Relaxed structures: RhCu2Al3

Films of RhCu2Al3 with (11-20) faces were cut to different thicknesses. Each has the bulk's composition, and bare surfaces. Indices refer to the conventional cell of the ordered crystal (P-3m1). On the cubic axes of the simpler crystal in which Cu and Rh aren't told apart, (11-20) is of the type {110}. The in-plane lattice was held at the bulk's, and all atoms relaxed.

The (11-20) surface of RhCu2Al3 (P-3m1), 4.2 Å film, relaxed in r2SCAN:
12
Lattice="5.1594 0 0 0 7.2476 0 0 0 15.0898" pbc="T T F"
Al 2.58 3.624 6.433
Al 0.867 1.248 6.518
Cu 3.414 1.17 6.511
Al 4.292 6 6.518
Cu 1.745 6.077 6.511
Rh 0 3.624 6.584
Rh 0 0 8.506
Al 4.292 2.376 8.572
Cu 1.745 2.453 8.579
Cu 3.414 4.794 8.579
Al 0.867 4.871 8.572
Al 2.58 0 8.657

The (11-20) surface of RhCu2Al3 (P-3m1), 4.2 Å film, relaxed in PBEsol:
12
Lattice="5.1501 0 0 0 7.2389 0 0 0 15.0898" pbc="T T F"
Al 2.575 3.619 6.418
Cu 3.415 1.174 6.52
Al 0.874 1.254 6.49
Al 4.276 5.985 6.49
Cu 1.735 6.065 6.52
Rh 0 3.619 6.621
Rh 0 0 8.469
Cu 1.735 2.446 8.57
Al 4.276 2.365 8.6
Cu 3.415 4.793 8.57
Al 0.874 4.874 8.6
Al 2.575 0 8.672

The (11-20) surface of RhCu2Al3 (P-3m1), 6.3 Å film, relaxed in r2SCAN:
18
Lattice="5.1594 0 0 0 7.2476 0 0 0 17.1796" pbc="T T F"
Al 2.58 3.624 6.442
Al 0.884 1.244 6.462
Cu 3.465 1.196 6.536
Al 4.276 6.003 6.462
Cu 1.694 6.052 6.536
Rh 0 3.624 6.606
Rh 0 0 8.59
Al 2.58 0 8.59
Cu 1.668 2.38 8.59
Al 4.269 2.433 8.59
Al 0.89 4.814 8.59
Cu 3.491 4.867 8.59
Cu 3.465 1.196 10.644
Rh 0 3.624 10.574
Cu 1.694 6.052 10.644
Al 0.884 1.244 10.717
Al 2.58 3.624 10.737
Al 4.276 6.003 10.717

The (11-20) surface of RhCu2Al3 (P-3m1), 6.3 Å film, relaxed in PBEsol:
18
Lattice="5.1501 0 0 0 7.2389 0 0 0 17.1796" pbc="T T F"
Al 2.575 3.619 6.44
Al 0.876 1.241 6.453
Cu 3.457 1.194 6.535
Cu 1.693 6.045 6.535
Al 4.274 5.998 6.453
Rh 0 3.619 6.617
Rh 0 0 8.59
Al 2.575 0 8.59
Cu 1.642 2.367 8.59
Al 4.244 2.427 8.59
Al 0.906 4.812 8.59
Cu 3.508 4.872 8.59
Cu 3.457 1.194 10.644
Rh 0 3.619 10.562
Cu 1.693 6.045 10.644
Al 0.876 1.241 10.727
Al 2.575 3.619 10.74
Al 4.274 5.998 10.727

The (11-20) surface of RhCu2Al3 (P-3m1), 8.4 Å film, relaxed in r2SCAN:
24
Lattice="5.1594 0 0 0 7.2476 0 0 0 19.2694" pbc="T T F"
Al 0.875 1.244 6.458
Cu 3.454 1.165 6.532
Al 2.58 3.624 6.455
Al 4.284 6.003 6.458
Cu 1.706 6.082 6.532
Rh 0 3.624 6.587
Al 4.261 2.425 8.548
Al 0.899 4.823 8.548
Rh 0 0 8.635
Al 2.58 0 8.598
Cu 1.649 2.384 8.612
Cu 3.511 4.864 8.612
Rh 0 3.624 10.635
Al 0.899 1.199 10.721
Cu 3.511 1.24 10.657
Al 2.58 3.624 10.672
Cu 1.649 6.007 10.657
Al 4.261 6.049 10.721
Rh 0 0 12.682
Cu 1.706 2.459 12.738
Cu 3.454 4.789 12.738
Al 2.58 0 12.815
Al 4.284 2.379 12.811
Al 0.875 4.868 12.811

The (11-20) surface of RhCu2Al3 (P-3m1), 8.4 Å film, relaxed in PBEsol:
24
Lattice="5.1501 0 0 0 7.2389 0 0 0 19.2694" pbc="T T F"
Al 0.856 1.237 6.445
Al 2.575 3.619 6.446
Al 4.294 6.002 6.445
Cu 3.434 1.158 6.54
Cu 1.716 6.081 6.54
Rh 0 3.619 6.598
Rh 0 0 8.642
Al 2.575 0 8.615
Cu 1.625 2.374 8.597
Al 4.239 2.418 8.551
Al 0.912 4.82 8.551
Cu 3.525 4.865 8.597
Rh 0 3.619 10.628
Al 0.912 1.201 10.718
Cu 3.525 1.246 10.673
Al 2.575 3.619 10.655
Cu 1.625 5.993 10.673
Al 4.239 6.038 10.718
Rh 0 0 12.671
Cu 1.716 2.461 12.729
Cu 3.434 4.777 12.729
Al 2.575 0 12.824
Al 4.294 2.383 12.825
Al 0.856 4.856 12.825
